Relaxed structures: Si2GeSn

The amount of B in strained Si2GeSn was varied, by putting it in place of one Si atom (next to 2 Ge and 2 Si) in cells of 32, 16 and 8 atoms. In each cell the atoms and the lattice normal to the strained plane relaxed.

Si2GeSn (Pmm2), under +1.5% of biaxial strain in the (001) plane ({001} on the underlying tetragonal axes), relaxed in MS2 (GPAW):
{"group": "Pmm2", "cell": {"a": 4.117, "b": 4.142, "c": 5.72}, "sites": [["Ge", "1a", 0, 0, 0.4759], ["Si", "1b", 0, 0.5, 0.2453], ["Si", "1d", 0.5, 0.5, 0.0239], ["Sn", "1c", 0.5, 0, 0.7548]]}

B substituting for Si (next to 2 Ge and 2 Si) in Si2GeSn (Pmm2), under +1.5% of biaxial strain in the (001) plane ({001} on the underlying tetragonal axes), 6.25% B, relaxed in PBEsol (GPAW):
{"group": "Fmm2", "cell": {"a": 16.468, "b": 16.57, "c": 11.261}, "sites": [["B", "4a", 0, 0, 0.0043], ["Ge", "8c", 0, 0.1106, 0.8999], ["Ge", "8c", 0, 0.1277, 0.3883], ["Ge", "16e", 0.25, 0.1242, 0.8855], ["Si", "4a", 0, 0, 0.5024], ["Si", "8b", 0.25, 0.25, 0.0022], ["Si", "8c", 0, 0.2444, 0.0013], ["Si", "8d", 0.1099, 0, 0.1009], ["Si", "8d", 0.1279, 0, 0.6123], ["Si", "8d", 0.2437, 0, 0.0034], ["Si", "16e", 0.1242, 0.2499, 0.1146], ["Sn", "16e", 0.1216, 0.124, 0.7499], ["Sn", "16e", 0.1238, 0.1218, 0.2441]]}

B substituting for Si (next to 2 Ge and 2 Si) in Si2GeSn (Pmm2), under +1.5% of biaxial strain in the (001) plane ({001} on the underlying tetragonal axes), 6.25% B, relaxed in LDA (CP2K):
{"group": "Fmm2", "cell": {"a": 16.468, "b": 16.57, "c": 11.008}, "sites": [["B", "4a", 0, 0, 0.0036], ["Ge", "8c", 0, 0.1107, 0.8989], ["Ge", "8c", 0, 0.1276, 0.3875], ["Ge", "16e", 0.25, 0.1241, 0.8849], ["Si", "4a", 0, 0, 0.502], ["Si", "8b", 0.25, 0.25, 0.0019], ["Si", "8c", 0, 0.2445, 0.0011], ["Si", "8d", 0.11, 0, 0.102], ["Si", "8d", 0.1279, 0, 0.6132], ["Si", "8d", 0.2439, 0, 0.003], ["Si", "16e", 0.1242, 0.2499, 0.1155], ["Sn", "16e", 0.122, 0.124, 0.7501], ["Sn", "16e", 0.1238, 0.1221, 0.2444]]}

B substituting for Si (next to 2 Ge and 2 Si) in Si2GeSn (Pmm2), under +1.5% of biaxial strain in the (001) plane ({001} on the underlying tetragonal axes), 12.5% B, relaxed in PBEsol (GPAW):
16
Lattice="-4.1171 4.1425 5.5532 4.1171 4.1425 5.5532 4.1171 4.1425 -5.5532" pbc="T T T"
Ge 4.117 4.331 -3.037
Sn 2.098 4.106 -1.355
Si 2.046 6.214 0.126
Si 1.865 2.071 0.252
B 0 2.071 1.334
Si 0 6.214 1.395
Si 4.117 6.214 1.366
Ge 0 3.954 2.516
Ge 4.117 8.302 2.656
Sn -2.019 4.179 4.198
Sn 2.019 4.179 4.198
Sn 2.019 8.249 4.198
Si 2.072 10.356 5.679
Si 2.252 6.214 5.805
Si 0 6.214 6.883
Ge 0 8.268 8.209

B substituting for Si (next to 2 Ge and 2 Si) in Si2GeSn (Pmm2), under +1.5% of biaxial strain in the (001) plane ({001} on the underlying tetragonal axes), 12.5% B, relaxed in LDA (CP2K):
16
Lattice="-4.1171 4.1425 5.4266 4.1171 4.1425 5.4266 4.1171 4.1425 -5.4266" pbc="T T T"
Ge 4.117 4.331 -2.955
Sn 2.089 4.113 -1.326
Si 2.044 6.214 0.118
Si 1.865 2.071 0.233
B 0 2.071 1.31
Si 4.117 6.214 1.339
Si 0 6.214 1.369
Ge 0 3.954 2.472
Ge 4.117 8.304 2.597
Sn -2.028 4.172 4.101
Sn 2.028 4.172 4.101
Sn 2.028 8.255 4.101
Si 2.073 10.356 5.545
Si 2.252 6.214 5.659
Si 0 6.214 6.726
Ge 0 8.266 8.024

B substituting for Si (next to 2 Ge and 2 Si) in Si2GeSn (Pmm2), under +1.5% of biaxial strain in the (001) plane ({001} on the underlying tetragonal axes), 25% B, relaxed in PBEsol (GPAW):
8
Lattice="-4.1171 4.1425 0 -4.1171 -4.1425 0 -4.1171 0 5.3835" pbc="T T T"
Si -5.948 -2.071 0.247
Si -2.286 -2.071 0.247
B -4.117 -2.071 1.294
Si -4.117 2.071 1.323
Ge -4.117 -0.22 2.443
Ge -8.234 0.22 2.443
Sn -10.293 0 4.077
Sn -6.176 0 4.077

B substituting for Si (next to 2 Ge and 2 Si) in Si2GeSn (Pmm2), under +1.5% of biaxial strain in the (001) plane ({001} on the underlying tetragonal axes), 25% B, relaxed in MS2 (GPAW):
8
Lattice="-4.1171 4.1425 0 -4.1171 -4.1425 0 -4.1171 0 5.4055" pbc="T T T"
Si -5.96 -2.071 0.244
Si -2.274 -2.071 0.244
B -4.117 -2.071 1.29
Si -4.117 2.071 1.336
Ge -4.117 -0.213 2.456
Ge -8.234 0.213 2.456
Sn -10.293 0 4.095
Sn -6.176 0 4.095

B substituting for Si (next to 2 Ge and 2 Si) in Si2GeSn (Pmm2), under +1.5% of biaxial strain in the (001) plane ({001} on the underlying tetragonal axes), 25% B, relaxed in LDA (CP2K):
8
Lattice="-4.1171 4.1425 0 -4.1171 -4.1425 0 -4.1171 0 5.2502" pbc="T T T"
Si -5.944 -2.071 0.228
Si -2.29 -2.071 0.228
B -4.117 -2.071 1.268
Si -4.117 2.071 1.29
Ge -4.117 -0.222 2.393
Ge -8.234 0.222 2.393
Sn -10.293 0 3.975
Sn -6.176 0 3.975
